Relaxed structures: TiFeIrIn

In TiFeIrIn, every Ti atom was replaced by Zr or Hf. Each began in the structure of TiFeIrIn, and the atoms and the lattice relaxed within its symmetry.

TiFeIrIn (F-43m), relaxed in SCAN (VASP):
{"group": "F-43m", "cell": {"a": 6.147}, "sites": [["Fe", "4c", 0.25, 0.25, 0.25], ["In", "4b", 0, 0, 0.5], ["Ir", "4d", 0.25, 0.25, 0.75], ["Ti", "4a", 0, 0, 0]]}

ZrFeIrIn (F-43m), relaxed in PBEsol (our DFT code):
{"group": "F-43m", "cell": {"a": 6.333}, "sites": [["Fe", "4c", 0.25, 0.25, 0.25], ["In", "4b", 0, 0, 0.5], ["Ir", "4d", 0.25, 0.25, 0.75], ["Zr", "4a", 0, 0, 0]]}

ZrFeIrIn (F-43m), relaxed in SOGGA (VASP):
{"group": "F-43m", "cell": {"a": 6.317}, "sites": [["Fe", "4c", 0.25, 0.25, 0.25], ["In", "4b", 0, 0, 0.5], ["Ir", "4d", 0.25, 0.25, 0.75], ["Zr", "4a", 0, 0, 0]]}

ZrFeIrIn (F-43m), relaxed in SCAN (VASP):
{"group": "F-43m", "cell": {"a": 6.346}, "sites": [["Fe", "4c", 0.25, 0.25, 0.25], ["In", "4b", 0, 0, 0.5], ["Ir", "4d", 0.25, 0.25, 0.75], ["Zr", "4a", 0, 0, 0]]}

ZrFeIrIn (F-43m), relaxed in HSE06 (our DFT code):
{"group": "F-43m", "cell": {"a": 6.37}, "sites": [["Fe", "4c", 0.25, 0.25, 0.25], ["In", "4b", 0, 0, 0.5], ["Ir", "4d", 0.25, 0.25, 0.75], ["Zr", "4a", 0, 0, 0]]}

HfFeIrIn (F-43m), relaxed in PBEsol (our DFT code):
{"group": "F-43m", "cell": {"a": 6.306}, "sites": [["Fe", "4c", 0.25, 0.25, 0.25], ["Hf", "4a", 0, 0, 0], ["In", "4b", 0, 0, 0.5], ["Ir", "4d", 0.25, 0.25, 0.75]]}

HfFeIrIn (F-43m), relaxed in SOGGA (VASP):
{"group": "F-43m", "cell": {"a": 6.284}, "sites": [["Fe", "4c", 0.25, 0.25, 0.25], ["Hf", "4a", 0, 0, 0], ["In", "4b", 0, 0, 0.5], ["Ir", "4d", 0.25, 0.25, 0.75]]}

HfFeIrIn (F-43m), relaxed in SCAN (VASP):
{"group": "F-43m", "cell": {"a": 6.293}, "sites": [["Fe", "4c", 0.25, 0.25, 0.25], ["Hf", "4a", 0, 0, 0], ["In", "4b", 0, 0, 0.5], ["Ir", "4d", 0.25, 0.25, 0.75]]}

HfFeIrIn (F-43m), relaxed in HSE06 (our DFT code):
{"group": "F-43m", "cell": {"a": 6.346}, "sites": [["Fe", "4c", 0.25, 0.25, 0.25], ["Hf", "4a", 0, 0, 0], ["In", "4b", 0, 0, 0.5], ["Ir", "4d", 0.25, 0.25, 0.75]]}

ZrFeIrIn (F-43m), held on the lattice of TiFeIrIn, spin-polarized, relaxed in r2SCAN (our DFT code):
{"group": "F-43m", "cell": {"a": 6.179}, "sites": [["Fe", "4c", 0.25, 0.25, 0.25], ["In", "4b", 0, 0, 0.5], ["Ir", "4d", 0.25, 0.25, 0.75], ["Zr", "4a", 0, 0, 0]]}

ZrFeIrIn (F-43m), held on the lattice of TiFeIrIn, spin-polarized, relaxed in PBEsol (our DFT code):
{"group": "F-43m", "cell": {"a": 6.145}, "sites": [["Fe", "4c", 0.25, 0.25, 0.25], ["In", "4b", 0, 0, 0.5], ["Ir", "4d", 0.25, 0.25, 0.75], ["Zr", "4a", 0, 0, 0]]}

ZrFeIrIn (F-43m), held on the lattice of TiFeIrIn, spin-polarized, relaxed in SOGGA (VASP):
{"group": "F-43m", "cell": {"a": 6.128}, "sites": [["Fe", "4c", 0.25, 0.25, 0.25], ["In", "4b", 0, 0, 0.5], ["Ir", "4d", 0.25, 0.25, 0.75], ["Zr", "4a", 0, 0, 0]]}

ZrFeIrIn (F-43m), held on the lattice of TiFeIrIn, spin-polarized, relaxed in SCAN (VASP):
{"group": "F-43m", "cell": {"a": 6.147}, "sites": [["Fe", "4c", 0.25, 0.25, 0.25], ["In", "4b", 0, 0, 0.5], ["Ir", "4d", 0.25, 0.25, 0.75], ["Zr", "4a", 0, 0, 0]]}
